Relaxed structures: InAlPAs

A uniaxial stress strained InAlPAs along [001]. Positive strain is tensile. Indices refer to the conventional cell of the ordered crystal (Pmm2). On the tetragonal axes of the simpler crystal in which P and As aren't told apart, [001] is of the type <001>. The atoms and the rest of the lattice relaxed, so that the only stress is the imposed one.

InAlPAs (Pmm2), relaxed in HSE06 (our DFT code):
{"group": "Pmm2", "cell": {"a": 4.081, "b": 4.094, "c": 11.586}, "sites": [["Al", "1a", 0, 0, 0.9823], ["Al", "1d", 0.5, 0.5, 0.7591], ["As", "1b", 0, 0.5, 0.1007], ["As", "1c", 0.5, 0, 0.3792], ["In", "1a", 0, 0, 0.5182], ["In", "1d", 0.5, 0.5, 0.2408], ["P", "1b", 0, 0.5, 0.6493], ["P", "1c", 0.5, 0, 0.8704]]}

InAlPAs (Pmm2), relaxed in LDA (VASP):
{"group": "Pmm2", "cell": {"a": 4.049, "b": 4.061, "c": 11.458}, "sites": [["Al", "1a", 0, 0, 0.9825], ["Al", "1d", 0.5, 0.5, 0.7587], ["As", "1b", 0, 0.5, 0.1014], ["As", "1c", 0.5, 0, 0.3793], ["In", "1a", 0, 0, 0.518], ["In", "1d", 0.5, 0.5, 0.2412], ["P", "1b", 0, 0.5, 0.6487], ["P", "1c", 0.5, 0, 0.8702]]}

InAlPAs (Pmm2), relaxed in r2SCAN+D3(BJ) (our DFT code):
{"group": "Pmm2", "cell": {"a": 4.062, "b": 4.075, "c": 11.543}, "sites": [["Al", "1a", 0, 0, 0.9824], ["Al", "1d", 0.5, 0.5, 0.7593], ["As", "1b", 0, 0.5, 0.1002], ["As", "1c", 0.5, 0, 0.3791], ["In", "1a", 0, 0, 0.5182], ["In", "1d", 0.5, 0.5, 0.2406], ["P", "1b", 0, 0.5, 0.6497], ["P", "1c", 0.5, 0, 0.8704]]}

InAlPAs (Pmm2), relaxed in rMS-RPBEl (VASP):
{"group": "Pmm2", "cell": {"a": 4.106, "b": 4.123, "c": 11.677}, "sites": [["Al", "1a", 0, 0, 0.9823], ["Al", "1d", 0.5, 0.5, 0.7591], ["As", "1b", 0, 0.5, 0.1008], ["As", "1c", 0.5, 0, 0.3791], ["In", "1a", 0, 0, 0.518], ["In", "1d", 0.5, 0.5, 0.2408], ["P", "1b", 0, 0.5, 0.6495], ["P", "1c", 0.5, 0, 0.8704]]}

InAlPAs (Pmm2), -1.5% uniaxial strain along [001], relaxed in HSE06 (our DFT code):
{"group": "Pmm2", "cell": {"a": 4.102, "b": 4.115, "c": 11.412}, "sites": [["Al", "1a", 0, 0, 0.9819], ["Al", "1d", 0.5, 0.5, 0.7594], ["As", "1b", 0, 0.5, 0.1002], ["As", "1c", 0.5, 0, 0.3793], ["In", "1a", 0, 0, 0.5186], ["In", "1d", 0.5, 0.5, 0.2406], ["P", "1b", 0, 0.5, 0.6499], ["P", "1c", 0.5, 0, 0.8702]]}

InAlPAs (Pmm2), -1.5% uniaxial strain along [001], relaxed in PBEsol (our DFT code):
{"group": "Pmm2", "cell": {"a": 4.095, "b": 4.108, "c": 11.367}, "sites": [["Al", "1a", 0, 0, 0.9817], ["Al", "1d", 0.5, 0.5, 0.7593], ["As", "1b", 0, 0.5, 0.1001], ["As", "1c", 0.5, 0, 0.3794], ["In", "1a", 0, 0, 0.5188], ["In", "1d", 0.5, 0.5, 0.2406], ["P", "1b", 0, 0.5, 0.65], ["P", "1c", 0.5, 0, 0.87]]}

InAlPAs (Pmm2), -1.5% uniaxial strain along [001], relaxed in r2SCAN (our DFT code):
{"group": "Pmm2", "cell": {"a": 4.101, "b": 4.114, "c": 11.424}, "sites": [["Al", "1a", 0, 0, 0.9821], ["Al", "1d", 0.5, 0.5, 0.7594], ["As", "1b", 0, 0.5, 0.0999], ["As", "1c", 0.5, 0, 0.3792], ["In", "1a", 0, 0, 0.5184], ["In", "1d", 0.5, 0.5, 0.2405], ["P", "1b", 0, 0.5, 0.6501], ["P", "1c", 0.5, 0, 0.8703]]}

InAlPAs (Pmm2), -1.5% uniaxial strain along [001], relaxed in LDA (VASP):
{"group": "Pmm2", "cell": {"a": 4.07, "b": 4.082, "c": 11.286}, "sites": [["Al", "1a", 0, 0, 0.9821], ["Al", "1d", 0.5, 0.5, 0.759], ["As", "1b", 0, 0.5, 0.1008], ["As", "1c", 0.5, 0, 0.3793], ["In", "1a", 0, 0, 0.5184], ["In", "1d", 0.5, 0.5, 0.241], ["P", "1b", 0, 0.5, 0.6493], ["P", "1c", 0.5, 0, 0.8701]]}

InAlPAs (Pmm2), -1.5% uniaxial strain along [001], relaxed in r2SCAN+D3(BJ) (our DFT code):
{"group": "Pmm2", "cell": {"a": 4.083, "b": 4.097, "c": 11.37}, "sites": [["Al", "1a", 0, 0, 0.982], ["Al", "1d", 0.5, 0.5, 0.7595], ["As", "1b", 0, 0.5, 0.0997], ["As", "1c", 0.5, 0, 0.3792], ["In", "1a", 0, 0, 0.5186], ["In", "1d", 0.5, 0.5, 0.2404], ["P", "1b", 0, 0.5, 0.6503], ["P", "1c", 0.5, 0, 0.8703]]}

InAlPAs (Pmm2), -1.5% uniaxial strain along [001], relaxed in rMS-RPBEl (VASP):
{"group": "Pmm2", "cell": {"a": 4.127, "b": 4.144, "c": 11.502}, "sites": [["Al", "1a", 0, 0, 0.982], ["Al", "1d", 0.5, 0.5, 0.7593], ["As", "1b", 0, 0.5, 0.1004], ["As", "1c", 0.5, 0, 0.3792], ["In", "1a", 0, 0, 0.5182], ["In", "1d", 0.5, 0.5, 0.2408], ["P", "1b", 0, 0.5, 0.6499], ["P", "1c", 0.5, 0, 0.8702]]}

InAlPAs (Pmm2), -0.75% uniaxial strain along [001], relaxed in HSE06 (our DFT code):
{"group": "Pmm2", "cell": {"a": 4.091, "b": 4.104, "c": 11.499}, "sites": [["Al", "1a", 0, 0, 0.9821], ["Al", "1d", 0.5, 0.5, 0.7593], ["As", "1b", 0, 0.5, 0.1004], ["As", "1c", 0.5, 0, 0.3792], ["In", "1a", 0, 0, 0.5184], ["In", "1d", 0.5, 0.5, 0.2407], ["P", "1b", 0, 0.5, 0.6496], ["P", "1c", 0.5, 0, 0.8703]]}

InAlPAs (Pmm2), -0.75% uniaxial strain along [001], relaxed in PBEsol (our DFT code):
{"group": "Pmm2", "cell": {"a": 4.084, "b": 4.097, "c": 11.453}, "sites": [["Al", "1a", 0, 0, 0.982], ["Al", "1d", 0.5, 0.5, 0.7592], ["As", "1b", 0, 0.5, 0.1004], ["As", "1c", 0.5, 0, 0.3793], ["In", "1a", 0, 0, 0.5186], ["In", "1d", 0.5, 0.5, 0.2408], ["P", "1b", 0, 0.5, 0.6497], ["P", "1c", 0.5, 0, 0.8701]]}

InAlPAs (Pmm2), -0.75% uniaxial strain along [001], relaxed in r2SCAN (our DFT code):
{"group": "Pmm2", "cell": {"a": 4.09, "b": 4.104, "c": 11.511}, "sites": [["Al", "1a", 0, 0, 0.9823], ["Al", "1d", 0.5, 0.5, 0.7593], ["As", "1b", 0, 0.5, 0.1002], ["As", "1c", 0.5, 0, 0.3791], ["In", "1a", 0, 0, 0.5182], ["In", "1d", 0.5, 0.5, 0.2406], ["P", "1b", 0, 0.5, 0.6498], ["P", "1c", 0.5, 0, 0.8704]]}

InAlPAs (Pmm2), -0.75% uniaxial strain along [001], relaxed in LDA (VASP):
{"group": "Pmm2", "cell": {"a": 4.059, "b": 4.071, "c": 11.372}, "sites": [["Al", "1a", 0, 0, 0.9823], ["Al", "1d", 0.5, 0.5, 0.7588], ["As", "1b", 0, 0.5, 0.1011], ["As", "1c", 0.5, 0, 0.3793], ["In", "1a", 0, 0, 0.5182], ["In", "1d", 0.5, 0.5, 0.2411], ["P", "1b", 0, 0.5, 0.649], ["P", "1c", 0.5, 0, 0.8701]]}

InAlPAs (Pmm2), -0.75% uniaxial strain along [001], relaxed in r2SCAN+D3(BJ) (our DFT code):
{"group": "Pmm2", "cell": {"a": 4.073, "b": 4.086, "c": 11.456}, "sites": [["Al", "1a", 0, 0, 0.9822], ["Al", "1d", 0.5, 0.5, 0.7594], ["As", "1b", 0, 0.5, 0.1], ["As", "1c", 0.5, 0, 0.3791], ["In", "1a", 0, 0, 0.5184], ["In", "1d", 0.5, 0.5, 0.2405], ["P", "1b", 0, 0.5, 0.65], ["P", "1c", 0.5, 0, 0.8704]]}

InAlPAs (Pmm2), -0.75% uniaxial strain along [001], relaxed in rMS-RPBEl (VASP):
{"group": "Pmm2", "cell": {"a": 4.117, "b": 4.133, "c": 11.59}, "sites": [["Al", "1a", 0, 0, 0.9822], ["Al", "1d", 0.5, 0.5, 0.7592], ["As", "1b", 0, 0.5, 0.1007], ["As", "1c", 0.5, 0, 0.3791], ["In", "1a", 0, 0, 0.5178], ["In", "1d", 0.5, 0.5, 0.241], ["P", "1b", 0, 0.5, 0.6496], ["P", "1c", 0.5, 0, 0.8704]]}

InAlPAs (Pmm2), +0.75% uniaxial strain along [001], relaxed in HSE06 (our DFT code):
{"group": "Pmm2", "cell": {"a": 4.071, "b": 4.083, "c": 11.673}, "sites": [["Al", "1a", 0, 0, 0.9825], ["Al", "1d", 0.5, 0.5, 0.759], ["As", "1b", 0, 0.5, 0.1009], ["As", "1c", 0.5, 0, 0.3791], ["In", "1a", 0, 0, 0.518], ["In", "1d", 0.5, 0.5, 0.2409], ["P", "1b", 0, 0.5, 0.6491], ["P", "1c", 0.5, 0, 0.8704]]}

InAlPAs (Pmm2), +0.75% uniaxial strain along [001], relaxed in PBEsol (our DFT code):
{"group": "Pmm2", "cell": {"a": 4.063, "b": 4.076, "c": 11.626}, "sites": [["Al", "1a", 0, 0, 0.9824], ["Al", "1d", 0.5, 0.5, 0.759], ["As", "1b", 0, 0.5, 0.1009], ["As", "1c", 0.5, 0, 0.3792], ["In", "1a", 0, 0, 0.5182], ["In", "1d", 0.5, 0.5, 0.241], ["P", "1b", 0, 0.5, 0.6491], ["P", "1c", 0.5, 0, 0.8703]]}

InAlPAs (Pmm2), +0.75% uniaxial strain along [001], relaxed in r2SCAN (our DFT code):
{"group": "Pmm2", "cell": {"a": 4.07, "b": 4.083, "c": 11.685}, "sites": [["Al", "1a", 0, 0, 0.9827], ["Al", "1d", 0.5, 0.5, 0.7591], ["As", "1b", 0, 0.5, 0.1006], ["As", "1c", 0.5, 0, 0.379], ["In", "1a", 0, 0, 0.5179], ["In", "1d", 0.5, 0.5, 0.2408], ["P", "1b", 0, 0.5, 0.6493], ["P", "1c", 0.5, 0, 0.8705]]}

InAlPAs (Pmm2), +0.75% uniaxial strain along [001], relaxed in LDA (VASP):
{"group": "Pmm2", "cell": {"a": 4.038, "b": 4.05, "c": 11.544}, "sites": [["Al", "1a", 0, 0, 0.9827], ["Al", "1d", 0.5, 0.5, 0.7586], ["As", "1b", 0, 0.5, 0.1016], ["As", "1c", 0.5, 0, 0.3792], ["In", "1a", 0, 0, 0.5178], ["In", "1d", 0.5, 0.5, 0.2413], ["P", "1b", 0, 0.5, 0.6485], ["P", "1c", 0.5, 0, 0.8703]]}

InAlPAs (Pmm2), +0.75% uniaxial strain along [001], relaxed in r2SCAN+D3(BJ) (our DFT code):
{"group": "Pmm2", "cell": {"a": 4.052, "b": 4.065, "c": 11.63}, "sites": [["Al", "1a", 0, 0, 0.9826], ["Al", "1d", 0.5, 0.5, 0.7592], ["As", "1b", 0, 0.5, 0.1005], ["As", "1c", 0.5, 0, 0.3791], ["In", "1a", 0, 0, 0.518], ["In", "1d", 0.5, 0.5, 0.2407], ["P", "1b", 0, 0.5, 0.6495], ["P", "1c", 0.5, 0, 0.8705]]}

InAlPAs (Pmm2), +0.75% uniaxial strain along [001], relaxed in rMS-RPBEl (VASP):
{"group": "Pmm2", "cell": {"a": 4.096, "b": 4.112, "c": 11.765}, "sites": [["Al", "1a", 0, 0, 0.9824], ["Al", "1d", 0.5, 0.5, 0.7591], ["As", "1b", 0, 0.5, 0.1008], ["As", "1c", 0.5, 0, 0.3791], ["In", "1a", 0, 0, 0.5181], ["In", "1d", 0.5, 0.5, 0.2407], ["P", "1b", 0, 0.5, 0.6494], ["P", "1c", 0.5, 0, 0.8704]]}

InAlPAs (Pmm2), +1.5% uniaxial strain along [001], relaxed in HSE06 (our DFT code):
{"group": "Pmm2", "cell": {"a": 4.061, "b": 4.073, "c": 11.76}, "sites": [["Al", "1a", 0, 0, 0.9827], ["Al", "1d", 0.5, 0.5, 0.7589], ["As", "1b", 0, 0.5, 0.1011], ["As", "1c", 0.5, 0, 0.3791], ["In", "1a", 0, 0, 0.5178], ["In", "1d", 0.5, 0.5, 0.241], ["P", "1b", 0, 0.5, 0.6489], ["P", "1c", 0.5, 0, 0.8705]]}

InAlPAs (Pmm2), +1.5% uniaxial strain along [001], relaxed in PBEsol (our DFT code):
{"group": "Pmm2", "cell": {"a": 4.053, "b": 4.065, "c": 11.713}, "sites": [["Al", "1a", 0, 0, 0.9826], ["Al", "1d", 0.5, 0.5, 0.7588], ["As", "1b", 0, 0.5, 0.1012], ["As", "1c", 0.5, 0, 0.3792], ["In", "1a", 0, 0, 0.518], ["In", "1d", 0.5, 0.5, 0.2411], ["P", "1b", 0, 0.5, 0.6489], ["P", "1c", 0.5, 0, 0.8703]]}

InAlPAs (Pmm2), +1.5% uniaxial strain along [001], relaxed in r2SCAN (our DFT code):
{"group": "Pmm2", "cell": {"a": 4.06, "b": 4.073, "c": 11.772}, "sites": [["Al", "1a", 0, 0, 0.9829], ["Al", "1d", 0.5, 0.5, 0.759], ["As", "1b", 0, 0.5, 0.1008], ["As", "1c", 0.5, 0, 0.379], ["In", "1a", 0, 0, 0.5177], ["In", "1d", 0.5, 0.5, 0.2409], ["P", "1b", 0, 0.5, 0.6491], ["P", "1c", 0.5, 0, 0.8706]]}

InAlPAs (Pmm2), +1.5% uniaxial strain along [001], relaxed in LDA (VASP):
{"group": "Pmm2", "cell": {"a": 4.028, "b": 4.04, "c": 11.63}, "sites": [["Al", "1a", 0, 0, 0.9829], ["Al", "1d", 0.5, 0.5, 0.7585], ["As", "1b", 0, 0.5, 0.1018], ["As", "1c", 0.5, 0, 0.3792], ["In", "1a", 0, 0, 0.5176], ["In", "1d", 0.5, 0.5, 0.2414], ["P", "1b", 0, 0.5, 0.6482], ["P", "1c", 0.5, 0, 0.8704]]}

InAlPAs (Pmm2), +1.5% uniaxial strain along [001], relaxed in r2SCAN+D3(BJ) (our DFT code):
{"group": "Pmm2", "cell": {"a": 4.042, "b": 4.055, "c": 11.716}, "sites": [["Al", "1a", 0, 0, 0.9828], ["Al", "1d", 0.5, 0.5, 0.7591], ["As", "1b", 0, 0.5, 0.1007], ["As", "1c", 0.5, 0, 0.379], ["In", "1a", 0, 0, 0.5178], ["In", "1d", 0.5, 0.5, 0.2408], ["P", "1b", 0, 0.5, 0.6493], ["P", "1c", 0.5, 0, 0.8706]]}

InAlPAs (Pmm2), +1.5% uniaxial strain along [001], relaxed in rMS-RPBEl (VASP):
{"group": "Pmm2", "cell": {"a": 4.086, "b": 4.102, "c": 11.852}, "sites": [["Al", "1a", 0, 0, 0.9825], ["Al", "1d", 0.5, 0.5, 0.7591], ["As", "1b", 0, 0.5, 0.1009], ["As", "1c", 0.5, 0, 0.379], ["In", "1a", 0, 0, 0.518], ["In", "1d", 0.5, 0.5, 0.2406], ["P", "1b", 0, 0.5, 0.6493], ["P", "1c", 0.5, 0, 0.8705]]}

InAlPAs (Pmm2), +1.5% uniaxial strain along [001], other dimensions held, relaxed in HSE06 (our DFT code):
{"group": "Pmm2", "cell": {"a": 4.081, "b": 4.094, "c": 11.76}, "sites": [["Al", "1a", 0, 0, 0.9827], ["Al", "1d", 0.5, 0.5, 0.759], ["As", "1b", 0, 0.5, 0.1011], ["As", "1c", 0.5, 0, 0.3791], ["In", "1a", 0, 0, 0.5178], ["In", "1d", 0.5, 0.5, 0.241], ["P", "1b", 0, 0.5, 0.6489], ["P", "1c", 0.5, 0, 0.8705]]}

InAlPAs (Pmm2), +1.5% uniaxial strain along [001], other dimensions held, relaxed in PBEsol (our DFT code):
{"group": "Pmm2", "cell": {"a": 4.074, "b": 4.086, "c": 11.713}, "sites": [["Al", "1a", 0, 0, 0.9825], ["Al", "1d", 0.5, 0.5, 0.7589], ["As", "1b", 0, 0.5, 0.1011], ["As", "1c", 0.5, 0, 0.3792], ["In", "1a", 0, 0, 0.518], ["In", "1d", 0.5, 0.5, 0.2411], ["P", "1b", 0, 0.5, 0.6489], ["P", "1c", 0.5, 0, 0.8703]]}

InAlPAs (Pmm2), +1.5% uniaxial strain along [001], other dimensions held, relaxed in r2SCAN (our DFT code):
{"group": "Pmm2", "cell": {"a": 4.08, "b": 4.093, "c": 11.772}, "sites": [["Al", "1a", 0, 0, 0.9828], ["Al", "1d", 0.5, 0.5, 0.759], ["As", "1b", 0, 0.5, 0.1008], ["As", "1c", 0.5, 0, 0.379], ["In", "1a", 0, 0, 0.5177], ["In", "1d", 0.5, 0.5, 0.2409], ["P", "1b", 0, 0.5, 0.6491], ["P", "1c", 0.5, 0, 0.8706]]}

InAlPAs (Pmm2), +1.5% uniaxial strain along [001], other dimensions held, relaxed in LDA (VASP):
{"group": "Pmm2", "cell": {"a": 4.049, "b": 4.061, "c": 11.63}, "sites": [["Al", "1a", 0, 0, 0.9829], ["Al", "1d", 0.5, 0.5, 0.7585], ["As", "1b", 0, 0.5, 0.1018], ["As", "1c", 0.5, 0, 0.3792], ["In", "1a", 0, 0, 0.5176], ["In", "1d", 0.5, 0.5, 0.2414], ["P", "1b", 0, 0.5, 0.6482], ["P", "1c", 0.5, 0, 0.8703]]}

InAlPAs (Pmm2), +1.5% uniaxial strain along [001], other dimensions held, relaxed in r2SCAN+D3(BJ) (our DFT code):
{"group": "Pmm2", "cell": {"a": 4.062, "b": 4.075, "c": 11.716}, "sites": [["Al", "1a", 0, 0, 0.9827], ["Al", "1d", 0.5, 0.5, 0.7591], ["As", "1b", 0, 0.5, 0.1007], ["As", "1c", 0.5, 0, 0.379], ["In", "1a", 0, 0, 0.5179], ["In", "1d", 0.5, 0.5, 0.2408], ["P", "1b", 0, 0.5, 0.6493], ["P", "1c", 0.5, 0, 0.8705]]}

InAlPAs (Pmm2), +1.5% uniaxial strain along [001], other dimensions held, relaxed in rMS-RPBEl (VASP):
{"group": "Pmm2", "cell": {"a": 4.106, "b": 4.123, "c": 11.852}, "sites": [["Al", "1a", 0, 0, 0.9825], ["Al", "1d", 0.5, 0.5, 0.7591], ["As", "1b", 0, 0.5, 0.1009], ["As", "1c", 0.5, 0, 0.3791], ["In", "1a", 0, 0, 0.5181], ["In", "1d", 0.5, 0.5, 0.2406], ["P", "1b", 0, 0.5, 0.6494], ["P", "1c", 0.5, 0, 0.8705]]}
